Tetragonal LiCuTe from first principles

This crystal was built from NaCuTe (P4/nmm) by replacing Na by Li.

Method
Structure relaxed by PBE in the program VASP. Also run on that structure: LDA (Quantum ESPRESSO). Relaxed separately: the machine-learned potential MACE-MPA-0.

Computing times, on virtual CPUs of a shared server
Method | k-points | One run
PBE (VASP) | 8×8×5 | not given
LDA (Quantum ESPRESSO) | 8×8×5 | 2.6 min on 2 CPUs
MACE-MPA-0 | n/a | under 1 s on 1 CPU
One run is the wall time to compute the 6-atom cell from scratch, at fixed geometry with those k-points, plus any analysis of its bands, orbitals and charges, which differs between methods.

Spin-orbit coupling is left out of the properties listed below, though the crystal holds Te.

Properties
Property | PBE | MACE-MPA-0 | LDA
Band gap (eV) | 1.11 | n/a | 0.96
Formation energy (eV/atom) | −0.531 | −0.546 | n/a
Volume per atom (Å³) | 19.32 | 19.13 | n/a
Bulk modulus (GPa) | 39 | 35 | n/a
Harmonic-mean electron mass (m_e) | 0.217 | n/a | n/a
Harmonic-mean hole mass (m_e) | 0.30 | n/a | n/a
Shear modulus (GPa) | 16 | 18 | n/a
Debye temperature from elasticity (K) | 206 | 218 | n/a
Highest TO phonon at Γ (cm⁻¹) | 229 | 246 | n/a

In PBE the gap is indirect; the valence edge is mainly Te p and Cu d; the conduction edge is mainly Cu s and Te s.

Stability
At 0 K, PBE finds no imaginary vibration at the zone centre, though MACE-MPA-0 finds it unstable, with imaginary vibration in a supercell of 48 atoms (down to 28i cm⁻¹).

Structure
The crystal is tetragonal (P4/nmm). Its primitive cell in extended XYZ format, in Å:
6
Lattice="4.2075 0 0 0 4.2075 0 0 0 6.5486" pbc="T T T"
Li 2.104 0 1.324
Li 0 2.104 5.225
Cu 0 0 3.274
Cu 2.104 2.104 3.274
Te 2.104 0 4.959
Te 0 2.104 1.59